Relaxed structures: TiSiC2

In TiSiC2, every Si atom was replaced by Ge, Hf or Ta. Each began in the structure of TiSiC2, and the atoms and the lattice relaxed within its symmetry.

TiTaC2 (P-6m2), relaxed in PBEsol (GPAW):
{"group": "P-6m2", "cell": {"a": 3.635, "c": 4.327}, "sites": [["C", "1d", "1/3", "2/3", 0.5], ["C", "1e", "2/3", "1/3", 0], ["Ta", "1f", "2/3", "1/3", 0.5], ["Ti", "1c", "1/3", "2/3", 0]]}

TiGeC2 (P3m1), held on the lattice of TiSiC2, relaxed in PBEsol (GPAW):
{"group": "P3m1", "cell": {"a": 3.246, "c": 5.053}, "sites": [["C", "1a", 0, 0, 0.3821], ["C", "1c", "2/3", "1/3", 0.8892], ["Ge", "1a", 0, 0, 0.9946], ["Ti", "1c", "2/3", "1/3", 0.4842]]}
